Relaxed structures: HfSSe

A uniaxial stress strained HfSSe along [001]. Positive strain is tensile. Indices refer to the conventional cell of the ordered crystal (P2/m). On the hexagonal axes of the simpler crystal in which S and Se aren't told apart, [001] is of the type <10-10>. The atoms and the rest of the lattice relaxed, so that the only stress is the imposed one.

HfSSe (P2/m), -1% uniaxial strain along [001], relaxed in PBE+D3(BJ) (VASP):
{"group": "P2/m", "cell": {"a": 5.966, "b": 3.665, "c": 6.257, "beta": 91.41}, "sites": [["Hf", "1a", 0, 0, 0], ["Hf", "1f", 0, 0.5, 0.5], ["S", "2n", 0.2392, 0.5, 0.1715], ["Se", "2m", 0.2729, 0, 0.6716]]}

HfSSe (P2/m), -0.5% uniaxial strain along [001], relaxed in PBE+D3(BJ) (VASP):
{"group": "P2/m", "cell": {"a": 5.961, "b": 3.661, "c": 6.288, "beta": 91.3}, "sites": [["Hf", "1a", 0, 0, 0], ["Hf", "1f", 0, 0.5, 0.5], ["S", "2n", 0.2387, 0.5, 0.1716], ["Se", "2m", 0.2725, 0, 0.6716]]}

HfSSe (P2/m), +0.5% uniaxial strain along [001], relaxed in PBE+D3(BJ) (VASP):
{"group": "P2/m", "cell": {"a": 5.951, "b": 3.654, "c": 6.351, "beta": 91.1}, "sites": [["Hf", "1a", 0, 0, 0], ["Hf", "1f", 0, 0.5, 0.5], ["S", "2n", 0.2379, 0.5, 0.1717], ["Se", "2m", 0.2719, 0, 0.6715]]}

HfSSe (P2/m), +1% uniaxial strain along [001], relaxed in PBE+D3(BJ) (VASP):
{"group": "P2/m", "cell": {"a": 5.946, "b": 3.651, "c": 6.383, "beta": 91.0}, "sites": [["Hf", "1a", 0, 0, 0], ["Hf", "1f", 0, 0.5, 0.5], ["S", "2n", 0.2375, 0.5, 0.1717], ["Se", "2m", 0.2716, 0, 0.6715]]}

HfSSe (P2/m), +1% uniaxial strain along [001], other dimensions held, relaxed in PBE+D3(BJ) (VASP):
{"group": "P2/m", "cell": {"a": 5.956, "b": 3.657, "c": 6.383, "beta": 91.2}, "sites": [["Hf", "1a", 0, 0, 0], ["Hf", "1f", 0, 0.5, 0.5], ["S", "2n", 0.2369, 0.5, 0.1724], ["Se", "2m", 0.2711, 0, 0.6722]]}
